Crystal record: IrAuCu4 (Pmmm)

IrAuCu4 was derived from RhAuCu4 (Pmmm) by replacing Rh by Ir.

How was it computed?
PBEsol: plane-wave DFT (Quantum ESPRESSO), gave the structure
HSE06: hybrid DFT (VASP), at the PBEsol geometry
PET-OMat-S: machine-learned potential, relaxed for itself
r2SCAN: meta-GGA DFT (VASP), relaxed for itself

Computing times, on virtual CPUs of a shared Intel Xeon server
Method | k-points | One run
PBEsol (Quantum ESPRESSO) | 13×11×5 | 1.9 min on 8 CPUs
r2SCAN (VASP) | 13×11×5 | not given
HSE06 (VASP) | 12×10×4 | not given
RPA@r2SCAN (VASP) | n/a | not given
PET-OMat-S | n/a | under 1 s on 1 CPU
One run is the wall time to compute the 6-atom cell from scratch, at fixed geometry with those k-points, plus any analysis of its bands, orbitals and charges, which differs between methods. HSE06 (VASP) takes its exact exchange from every second k-point along each axis. The RPA's time for a cell covers about twenty starts of its program, on the primitive cell and several k-meshes, which count as one run.

HSE06 tends to make a metal's bands too wide and its moments too large, so a GGA is often nearer to measurement. The density of states is a broadened average over interpolated bands, and can be 20% or more from the value at the Fermi level itself.

What does the calculation predict?
Method | Formation energy (eV/atom) | Volume per atom (Å³) | Bulk modulus (GPa) | Density of states at E_F (states/eV per atom)
PBEsol | 0.082 | 12.84 | n/a | 0.72
HSE06 | n/a | n/a | n/a | 0.36
PET-OMat-S | 0.064 | 13.43 | 162 | n/a
r2SCAN | 0.070 | 13.13 | n/a | 0.69

It has no band gap in PBEsol, and the states at the Fermi level are mainly Ir d and Cu d. It has none in HSE06 either.

What is known of its stability?
At 0 K, PET-OMat-S finds no imaginary vibration in a supercell of 48 atoms. In PBEsol it is unstable against its elements. The RPA's numerical error is about 5 meV per atom in a crystal with a clear gap and 15 in one without, or at times three times that, so it doesn't resolve smaller differences. In RPA@r2SCAN (VASP), at the PBEsol geometry and so with some strain energy, this crystal's formation energy from the elements is 0.062 eV/atom.

Where are the atoms?
The crystal is orthorhombic (Pmmm). Its primitive cell in extended XYZ format, in Å:
6
Lattice="-2.6694 0 0 0 -3.5964 0 0 0 8.0225" pbc="T T T"
Cu 0 0 2.582
Cu 0 0 5.44
Cu -1.335 -1.798 1.312
Cu -1.335 -1.798 6.71
Ir 0 0 0
Au -1.335 -1.798 4.011